Relaxed structures: Re2AuGa

In Re2AuGa, every Re atom was replaced by V, Fe, Mo or Ru. Each began in the structure of Re2AuGa, and the atoms and the lattice relaxed within its symmetry.

Re2AuGa (P4/mmm), unstable to distortion according to a learned potential, relaxed in PBEsol (GPAW):
{"group": "P4/mmm", "cell": {"a": 3.009, "c": 6.577}, "sites": [["Au", "1c", 0.5, 0.5, 0], ["Ga", "1d", 0.5, 0.5, 0.5], ["Re", "2g", 0, 0, 0.2742]]}

Re2AuGa (P4/mmm), unstable to distortion according to a learned potential, relaxed in revPBE (VASP):
{"group": "P4/mmm", "cell": {"a": 3.047, "c": 6.652}, "sites": [["Au", "1c", 0.5, 0.5, 0], ["Ga", "1d", 0.5, 0.5, 0.5], ["Re", "2g", 0, 0, 0.2758]]}

Re2AuGa (P4/mmm), unstable to distortion according to a learned potential, relaxed in LAK (VASP):
{"group": "P4/mmm", "cell": {"a": 3.029, "c": 6.744}, "sites": [["Au", "1c", 0.5, 0.5, 0], ["Ga", "1d", 0.5, 0.5, 0.5], ["Re", "2g", 0, 0, 0.2798]]}

V2AuGa (P4/mmm), relaxed in revPBE (VASP) (doubtful):
{"group": "P4/mmm", "cell": {"a": 2.717, "c": 8.151}, "sites": [["Au", "1c", 0.5, 0.5, 0], ["Ga", "1d", 0.5, 0.5, 0.5], ["V", "2g", 0, 0, 0.2604]]}

Fe2AuGa (P4/mmm), spin-polarized, relaxed in revPBE (VASP):
{"group": "P4/mmm", "cell": {"a": 2.772, "c": 7.509}, "sites": [["Au", "1c", 0.5, 0.5, 0], ["Fe", "2g", 0, 0, 0.2668], ["Ga", "1d", 0.5, 0.5, 0.5]]}

Mo2AuGa (P4/mmm), unstable to distortion according to a learned potential, relaxed in revPBE (VASP):
{"group": "P4/mmm", "cell": {"a": 2.765, "c": 8.431}, "sites": [["Au", "1c", 0.5, 0.5, 0], ["Ga", "1d", 0.5, 0.5, 0.5], ["Mo", "2g", 0, 0, 0.261]]}

Ru2AuGa (P4/mmm), unstable to distortion according to a learned potential, relaxed in revPBE (VASP):
{"group": "P4/mmm", "cell": {"a": 3.049, "c": 6.517}, "sites": [["Au", "1c", 0.5, 0.5, 0], ["Ga", "1d", 0.5, 0.5, 0.5], ["Ru", "2g", 0, 0, 0.2794]]}

Ru2AuGa (P4/mmm), unstable to distortion according to a learned potential, relaxed in LAK (VASP):
{"group": "P4/mmm", "cell": {"a": 3.053, "c": 6.607}, "sites": [["Au", "1c", 0.5, 0.5, 0], ["Ga", "1d", 0.5, 0.5, 0.5], ["Ru", "2g", 0, 0, 0.2833]]}

Fe2AuGa (P4/mmm), held on the lattice of Re2AuGa, spin-polarized, relaxed in PBEsol (GPAW):
{"group": "P4/mmm", "cell": {"a": 3.009, "c": 6.577}, "sites": [["Au", "1c", 0.5, 0.5, 0], ["Fe", "2g", 0, 0, 0.2748], ["Ga", "1d", 0.5, 0.5, 0.5]]}

Fe2AuGa (P4/mmm), held on the lattice of Re2AuGa, spin-polarized, relaxed in revPBE (VASP):
{"group": "P4/mmm", "cell": {"a": 3.048, "c": 6.652}, "sites": [["Au", "1c", 0.5, 0.5, 0], ["Fe", "2g", 0, 0, 0.2736], ["Ga", "1d", 0.5, 0.5, 0.5]]}
